Ba4Mg5Y (P4/mmm)

The starting structure is a calculated one from the Alexandria database (agm006113906).

Method
Structure relaxed by r2SCAN in our DFT code. Also run on that structure: the hybrid HSE06 (our DFT code). Relaxed separately: PBEsol (our DFT code) and the machine-learned potential PET-OMat-S.

Computing times, on virtual CPUs of a shared AMD EPYC server
Method | k-points | One run
r2SCAN (our DFT code) | 8×8×2 | 69 s on 1 CPU
r2SCAN (VASP) | 8×8×2 | not given
PBEsol (our DFT code) | 8×8×2 | 45 s on 1 CPU
HSE06 (our DFT code) | 8×8×2 | 87 s on 8 CPUs
PET-OMat-S | n/a | under 1 s on 1 CPU
One run is the wall time to compute the 10-atom cell from scratch, at fixed geometry with those k-points, plus any analysis of its bands, orbitals and charges, which differs between methods.

HSE06 tends to make a metal's bands too wide and its moments too large, so a GGA is often nearer to measurement. The density of states is a broadened average over interpolated bands, and can be 20% or more from the value at the Fermi level itself.

Structure
The crystal is tetragonal (P4/mmm). Its primitive cell in extended XYZ format, in Å:
10
Lattice="4.1742 0 0 0 4.1742 0 0 0 22.018" pbc="T T T"
Mg 2.087 2.087 11.009
Mg 2.087 2.087 1.616
Mg 2.087 2.087 20.402
Mg 2.087 2.087 6.367
Mg 2.087 2.087 15.651
Y 0 0 0
Ba 0 0 4.01
Ba 0 0 18.008
Ba 0 0 8.689
Ba 0 0 13.329

Properties
Formation energy (eV/atom): r2SCAN gives −0.047, PBEsol gives −0.056, PET-OMat-S gives −0.028
Volume per atom (Å³): r2SCAN gives 38.36, PBEsol gives 36.06, PET-OMat-S gives 38.10
Bulk modulus (GPa): PBEsol gives 21, PET-OMat-S gives 18
Density of states at E_F (states/eV per atom): r2SCAN gives 0.80, HSE06 gives 0.69, PBEsol gives 0.87
Shear modulus (GPa): PBEsol gives 13, PET-OMat-S gives 12
Highest phonon at Γ (cm⁻¹): PBEsol gives 189, PET-OMat-S gives 172

It has no band gap in r2SCAN. It has none in HSE06 either.

Stability
At 0 K, PBEsol finds no imaginary vibration at the zone centre.